Relaxed structures: Cr2O3

Hydrostatic pressure was applied to Cr2O3. The atoms and the lattice relaxed at each pressure.

Cr2O3 (R-3c), spin-polarized, relaxed in PBE (GPAW):
{"group": "R-3c", "cell": {"a": 4.944, "c": 13.814}, "sites": [["Cr", "12c", 0, 0, 0.1546], ["O", "18e", 0, 0.3112, 0.75]]}

Cr2O3 (R-3c), at 2.5 GPa, spin-polarized, relaxed in PBE (GPAW):
{"group": "R-3c", "cell": {"a": 4.921, "c": 13.785}, "sites": [["Cr", "12c", 0, 0, 0.1548], ["O", "18e", 0, 0.312, 0.75]]}

Cr2O3 (R-3c), at 5 GPa, spin-polarized, relaxed in PBE (GPAW):
{"group": "R-3c", "cell": {"a": 4.899, "c": 13.751}, "sites": [["Cr", "12c", 0, 0, 0.155], ["O", "18e", 0, 0.3129, 0.25]]}

Cr2O3 (R-3c), at 7.5 GPa, spin-polarized, relaxed in PBE (GPAW):
{"group": "R-3c", "cell": {"a": 4.88, "c": 13.711}, "sites": [["Cr", "12c", 0, 0, 0.1552], ["O", "18e", 0, 0.3139, 0.25]]}

Cr2O3 (R-3c), at 10 GPa, spin-polarized, relaxed in PBE (GPAW):
{"group": "R-3c", "cell": {"a": 4.86, "c": 13.683}, "sites": [["Cr", "12c", 0, 0, 0.1554], ["O", "18e", 0, 0.3147, 0.75]]}
